Tetragonal Cr3Os5B2 from first principles

The starting structure is that of Ta3Ru5B2 (P4/mbm), with Ta replaced by Cr, and Ru replaced by Os.

Method
VASP relaxed the atoms and the lattice in PBE, with PBE PAW potentials (B, Cr_pv, Os), a 520 eV cutoff, Gaussian smearing of 0.1 eV and 3×3×9 k-points along the computed cell's own vectors. The spins are collinear and spin–orbit coupling is left out, so no moment has an orbital part. An atom's moment is the part within a sphere round it, so the atoms' moments needn't add up to the cell's. In a test, such moments on V to Ni lay typically 0.2 to 0.4 μB from measured ordered moments. In a test, a search of spin orders like the one below ended with antiparallel spins for three in four known antiferromagnets, and with parallel ones for seven in eight ferromagnets.

Computing times, on virtual CPUs of a shared Intel Xeon server
Method | k-points | Work | Runs | Total CPU time
PBE (VASP) | 3×3×9 | 1 cell of 20 atoms, relaxed | 4 | 4.1 h
A total includes any relaxation, mostly from another method's geometry, and further runs for band edges, spin states, other properties or references, whose cells and meshes can differ.

The PBE formation energy is against the pure elements, each relaxed by the same method, and has no fitted corrections. In a test on known compounds, such values lay typically 0.05 eV per atom from measured enthalpies, and over 0.18 in one case of ten.

Structure
The crystal is tetragonal, P4/mbm (No. 127), with a = 9.248 Å, c = 2.902 Å. These and the sites are of the conventional cell, and the computed one has 20 atoms.

Element | Site | Position | Spin moment in PBE (μB)
B | 4g | 0.3762, 0.1238, 0 | −0.01
Cr | 4g | 0.1780, 0.3220, 0 | 2.07
Cr | 2a | 0, 0, 0 | 1.04
Os | 8j | 0.2102, 0.0763, 1/2 | −0.27
Os | 2c | 0, 1/2, 1/2 | −0.22

Results
Net spin moment of the 20-atom cell: PBE gives 8.10 μB
Formation energy: PBE gives 0.026 eV/atom
Volume: PBE gives 12.41 Å³ per atom

In PBE the state given has parallel spins, and no gap or one of under 0.1 eV. Its spins started with sizes of 3 μB on Cr. The crystal was first relaxed from a start with parallel spins, and two other patterns of signs were then tried at that geometry. The first state is the one given. The nearest other had antiparallel spins that don't cancel, with a net moment of 5.02 μB for this cell, and lay 24 meV per atom of Cr above it. An order that wasn't tried may lie lower. The relaxation kept the symmetry of the atoms and their starting spins. Any distortions of under 0.02 Å were then averaged out.

As the formation energy is positive, the crystal is unstable against its elements in this method.